Relaxed structures: Cd6S3Te2Se

In Cd6S3Te2Se, every Cd atom was replaced by Mg, Zn or Hg. Each began in the structure of Cd6S3Te2Se, and the atoms and the lattice relaxed within its symmetry.

Hg6S3Te2Se (P31m), held on the lattice of Cd6S3Te2Se, relaxed in PBE:
{"group": "P31m", "cell": {"a": 7.589, "c": 7.18}, "sites": [["Hg", "1a", 0, 0, 0.5083], ["Hg", "2b", "1/3", "2/3", 0.5232], ["Hg", "3c", 0, 0.3191, 0.9787], ["S", "3c", 0, 0.3293, 0.6218], ["Se", "1a", 0, 0, 0.1307], ["Te", "2b", "1/3", "2/3", 0.129]]}
